Relaxed structures: ZrCoNiZn

Films of ZrCoNiZn with (110) faces were cut to different thicknesses. Each has the bulk's composition, and bare surfaces. The in-plane lattice was held at the bulk's, and all atoms relaxed.

The (110) surface of ZrCoNiZn (F-43m), 4.2 Å film, relaxed in r2SCAN:
8
Lattice="6.0177 0 0 0 4.2551 0 0 0 15.116" pbc="T T F"
Zr 2.983 2.128 6.378
Zn 6.002 2.128 6.531
Ni 1.293 0 6.667
Co 4.766 0 6.764
Co 1.758 2.128 8.352
Ni 4.302 2.128 8.449
Zn 2.993 0 8.585
Zr 5.992 0 8.738

The (110) surface of ZrCoNiZn (F-43m), 4.2 Å film, relaxed in PBEsol:
8
Lattice="5.9849 0 0 0 4.232 0 0 0 15.116" pbc="T T F"
Zr 2.97 2.116 6.387
Zn 5.969 2.116 6.528
Ni 1.292 0 6.664
Co 4.731 0 6.764
Co 1.739 2.116 8.352
Ni 4.284 2.116 8.452
Zn 2.976 0 8.588
Zr 5.963 0 8.729

The (110) surface of ZrCoNiZn (F-43m), 4.2 Å film, relaxed in r2SCAN+rVV10:
8
Lattice="5.9974 0 0 0 4.2408 0 0 0 15.116" pbc="T T F"
Zr 2.976 2.12 6.369
Zn 5.982 2.12 6.531
Ni 1.29 0 6.671
Co 4.745 0 6.767
Co 1.747 2.12 8.349
Ni 4.288 2.12 8.445
Zn 2.983 0 8.585
Zr 5.975 0 8.747

The (110) surface of ZrCoNiZn (F-43m), 6.3 Å film, relaxed in r2SCAN:
12
Lattice="6.0177 0 0 0 4.2551 0 0 0 17.232" pbc="T T F"
Zr 3.019 2.128 6.446
Zn 6.012 2.128 6.466
Ni 1.423 0 6.629
Co 4.609 0 6.62
Zn 3.01 0 8.616
Zr 5.988 0 8.616
Co 1.601 2.128 8.616
Ni 4.406 2.128 8.616
Ni 1.423 0 10.603
Co 4.609 0 10.612
Zr 3.019 2.128 10.786
Zn 6.012 2.128 10.766

The (110) surface of ZrCoNiZn (F-43m), 6.3 Å film, relaxed in PBEsol:
12
Lattice="5.9849 0 0 0 4.232 0 0 0 17.232" pbc="T T F"
Zr 3.003 2.116 6.458
Zn 5.981 2.116 6.481
Ni 1.418 0 6.63
Co 4.576 0 6.635
Zn 2.991 0 8.616
Zr 5.961 0 8.616
Co 1.598 2.116 8.616
Ni 4.383 2.116 8.616
Ni 1.418 0 10.602
Co 4.576 0 10.597
Zr 3.003 2.116 10.774
Zn 5.981 2.116 10.751

The (110) surface of ZrCoNiZn (F-43m), 6.3 Å film, relaxed in r2SCAN+rVV10:
12
Lattice="5.9974 0 0 0 4.2408 0 0 0 17.232" pbc="T T F"
Zr 3.009 2.12 6.442
Zn 5.993 2.12 6.472
Ni 1.419 0 6.632
Co 4.592 0 6.624
Zn 3 0 8.616
Zr 5.969 0 8.616
Co 1.596 2.12 8.616
Ni 4.39 2.12 8.616
Ni 1.419 0 10.6
Co 4.592 0 10.608
Zr 3.009 2.12 10.79
Zn 5.993 2.12 10.76

The (110) surface of ZrCoNiZn (F-43m), 8.5 Å film, relaxed in r2SCAN:
16
Lattice="6.0177 0 0 0 4.2551 0 0 0 19.348" pbc="T T F"
Zr 3.02 2.128 6.412
Zn 6.014 2.128 6.397
Ni 1.345 0 6.648
Co 4.689 0 6.665
Co 1.532 2.128 8.466
Ni 4.485 2.128 8.509
Zn 3.004 0 8.55
Zr 5.999 0 8.728
Zr 2.99 2.128 10.62
Ni 1.476 0 10.839
Zn 6.013 2.128 10.798
Co 4.541 0 10.882
Co 1.68 2.128 12.683
Ni 4.354 2.128 12.7
Zr 0.011 0 12.936
Zn 3.005 0 12.951

The (110) surface of ZrCoNiZn (F-43m), 8.5 Å film, relaxed in PBEsol:
16
Lattice="5.9849 0 0 0 4.232 0 0 0 19.348" pbc="T T F"
Zr 3.006 2.116 6.43
Zn 5.98 2.116 6.411
Ni 1.339 0 6.659
Co 4.657 0 6.687
Co 1.524 2.116 8.464
Ni 4.463 2.116 8.513
Zn 2.986 0 8.563
Zr 5.969 0 8.738
Zr 2.976 2.116 10.61
Ni 1.471 0 10.835
Zn 5.978 2.116 10.785
Co 4.517 0 10.884
Co 1.664 2.116 12.661
Ni 4.332 2.116 12.689
Zr 0.013 0 12.918
Zn 2.988 0 12.937

The (110) surface of ZrCoNiZn (F-43m), 8.5 Å film, relaxed in r2SCAN+rVV10:
16
Lattice="5.9974 0 0 0 4.2408 0 0 0 19.348" pbc="T T F"
Zr 3.011 2.12 6.407
Zn 5.995 2.12 6.402
Ni 1.34 0 6.656
Co 4.674 0 6.672
Co 1.527 2.12 8.464
Ni 4.469 2.12 8.507
Zn 2.993 0 8.553
Zr 5.979 0 8.737
Zr 2.98 2.12 10.61
Ni 1.47 0 10.841
Zn 5.992 2.12 10.795
Co 4.525 0 10.884
Co 1.675 2.12 12.676
Ni 4.339 2.12 12.692
Zr 0.012 0 12.941
Zn 2.996 0 12.946
